Monoclinic LaZrAl8 from first principles

This crystal was built from BaZrAl8 (C2/m; itself made from EuAl4 by substitution) by replacing Ba by La.

VASP relaxed the cell in r2SCAN, with PBE PAW potentials (Al, Zr_sv, La), a 520 eV cutoff, Gaussian smearing of 0.1 eV.

Computing times, on virtual CPUs of a shared Intel Xeon server
Method | k-points | One run
r2SCAN (VASP) | 8×8×5 | not given
r2SCAN (GPAW) | 8×8×5 | 17 min on 8 CPUs
TPSS (Quantum ESPRESSO) | 8×8×5 | not given
One run is the wall time to compute the 10-atom cell from scratch, at fixed geometry with those k-points, plus any analysis of its bands, orbitals and charges, which differs between methods.

A machine-learned potential finds that this structure, once disturbed, distorts and gains at least 22 meV per atom. The density of states is a broadened average over interpolated bands, and can be 20% or more from the value at the Fermi level itself.

The crystal is monoclinic (C2/m). Its primitive cell in extended XYZ format, in Å:
10
Lattice="-2.2309 6.0302 -0.0225 2.2309 6.0302 -0.0225 0 -2.763 -7.2753" pbc="T T T"
Al 0 2.202 -2.41
Al 0 9.183 -0.86
Al 0 6.865 -2.18
Al 0 4.544 -1.192
Al 0 0.115 -6.461
Al 0 7.095 -4.911
Al 0 4.754 -6.128
Al 0 2.432 -5.141
Zr 0 0 0
La 0 -1.382 -3.638

Formation energy (eV/atom): r2SCAN gives −0.225
Volume per atom (Å³): r2SCAN gives 19.60
Density of states at E_F (states/eV per atom): r2SCAN gives 0.51

It has no band gap in r2SCAN. The machine-learned potential PET-OMat-S has no result, as its relaxation didn't settle in 90 steps.